Relaxed structures: ZrNi3Ge2Si2

One point defect at a time was put into ZrNi3Ge2Si2: Ge vacancy (6-fold site); Si-on-Ge antisite (6-fold site). The perfect cell has 32 atoms. Its lattice was held, and the atoms relaxed.

A neutral Ge vacancy (6-fold site) in ZrNi3Ge2Si2 (Pm), 32-atom cell, relaxed in r2SCAN:
31
Lattice="0 -7.5601 0 5.5011 -3.78 4.455 -6.6892 0 5.5901" pbc="T T T"
Ge 0.898 -3.78 1.463
Ge -1.02 -7.56 1.698
Ge -1.72 -3.78 1.662
Si -1.503 -5.712 3.493
Si -1.503 -1.848 3.493
Zr 2.762 -7.56 3.577
Zr 2.861 -3.78 3.633
Ni -0.271 -3.78 3.739
Zr -3.415 -3.78 3.998
Ni -0.332 -7.56 4.202
Zr -3.298 -7.56 4.422
Si 0.933 -9.475 4.48
Si 0.933 -5.645 4.48
Ni 4.871 -9.414 4.698
Ni 4.871 -5.706 4.698
Si -5.252 -5.723 4.793
Si -5.252 -1.837 4.793
Ni -1.125 -5.477 5.731
Ni -1.125 -2.083 5.731
Ni 2.691 -9.754 6.062
Ni 2.691 -5.366 6.062
Ge 0.802 -3.78 6.33
Ge -0.125 -7.56 6.618
Ge -2.566 -3.78 6.552
Ge -5.278 -7.56 6.717
Ni -4.078 -5.568 6.814
Ni -4.078 -1.992 6.814
Si -2.063 -9.299 7.941
Si -2.063 -5.822 7.941
Ni -0.759 -3.78 8.162
Ni -0.942 -7.56 8.919

A neutral Ge vacancy (6-fold site) in ZrNi3Ge2Si2 (Pm), 32-atom cell, relaxed in PBEsol:
31
Lattice="0 -7.6114 0 5.645 -3.8057 4.474 -6.5084 0 5.1746" pbc="T T T"
Ge 1.217 -7.611 1.359
Ge -1.374 -3.806 1.397
Ge 1.399 -3.806 1.366
Ge -1.488 -7.611 1.578
Si -1.379 -5.671 3.182
Si -1.379 -1.94 3.182
Zr 2.889 -7.611 3.557
Ni -0.12 -3.806 3.634
Zr 2.904 -3.806 3.583
Ni -0.181 -7.611 3.728
Zr -3.278 -3.806 3.814
Zr -3.128 -7.611 4.08
Si 1.036 -9.5 4.308
Si 1.036 -5.722 4.308
Si -5.094 -5.784 4.566
Si -5.094 -1.827 4.566
Ni 4.914 -9.694 4.702
Ni 4.914 -5.529 4.702
Ni -1.071 -9.496 5.413
Ni -1.071 -5.727 5.413
Ni 2.661 -9.553 5.983
Ni 2.661 -5.669 5.983
Ge 0.892 -3.806 6.157
Ge 0.316 -7.611 6.338
Ni -3.571 -5.861 6.312
Ge -2.219 -3.806 6.291
Ni -3.571 -1.751 6.312
Si -1.702 -9.254 7.633
Si -1.702 -5.969 7.633
Ni -0.595 -3.806 8.096
Ni -0.604 -7.611 8.915

A neutral Si-on-Ge antisite (6-fold site) in ZrNi3Ge2Si2 (Pm), 32-atom cell, relaxed in r2SCAN:
32
Lattice="0 -7.5601 0 5.5011 -3.78 4.455 -6.6892 0 5.5901" pbc="T T T"
Ge 1.302 -7.56 1.169
Ge -1.394 -3.78 1.627
Ni -0.142 -7.56 3.114
Si -1.48 -5.661 3.25
Si -1.48 -1.899 3.25
Zr 2.644 -3.78 3.54
Zr 2.726 -7.56 3.584
Zr -3.372 -7.56 4.151
Zr -3.359 -3.78 4.214
Ni -0.389 -3.78 4.192
Si 0.797 -9.353 4.334
Si 0.797 -5.767 4.334
Si -5.227 -5.683 4.937
Si -5.227 -1.877 4.937
Ni 4.779 -9.56 5.036
Ni 4.779 -5.56 5.036
Ni -1.281 -9.268 5.491
Ni -1.281 -5.852 5.491
Ni 2.31 -9.246 6.113
Ni 2.31 -5.875 6.113
Ge 3.554 -3.78 6.05
Ge 0.741 -3.78 6.268
Ge 0.486 -7.56 6.405
Ni -3.588 -5.745 6.632
Ge -1.987 -3.78 6.618
Ni -3.588 -1.815 6.632
Ge -5.255 -3.78 6.73
Si -2.119 -7.56 6.761
Si -2.144 -9.462 8.383
Si -2.144 -5.658 8.383
Ni -0.968 -3.78 8.945
Ni -0.998 -7.56 9.048

A neutral Si-on-Ge antisite (6-fold site) in ZrNi3Ge2Si2 (Pm), 32-atom cell, relaxed in PBEsol:
32
Lattice="0 -7.6114 0 5.645 -3.8057 4.474 -6.5084 0 5.1746" pbc="T T T"
Ge 1.326 -3.806 1.244
Ge 1.195 -7.611 1.273
Ge -1.478 -3.806 1.426
Ge -1.714 -7.611 1.48
Si -1.333 -5.664 3.074
Si -1.333 -1.947 3.074
Ni -0.136 -7.611 3.43
Zr 2.839 -7.611 3.505
Zr 2.847 -3.806 3.479
Zr -3.201 -7.611 3.893
Zr -3.237 -3.806 3.886
Ni -0.264 -3.806 4.118
Si 1.011 -9.489 4.235
Si 1.011 -5.734 4.235
Si -5.044 -5.722 4.572
Si -5.044 -1.889 4.572
Ni 4.981 -9.574 4.936
Ni 4.981 -5.649 4.936
Ni -1.088 -9.282 5.326
Ni -1.088 -5.941 5.326
Ni 2.546 -9.42 5.979
Ni 2.546 -5.803 5.979
Ge 0.659 -7.611 6.211
Ge -1.846 -3.806 6.211
Ge 0.951 -3.806 6.166
Ni -3.475 -5.718 6.289
Ni -3.475 -1.893 6.289
Si -2.153 -7.611 6.389
Si -1.776 -9.504 7.861
Si -1.776 -5.719 7.861
Ni -0.603 -3.806 8.482
Ni -0.64 -7.611 8.643
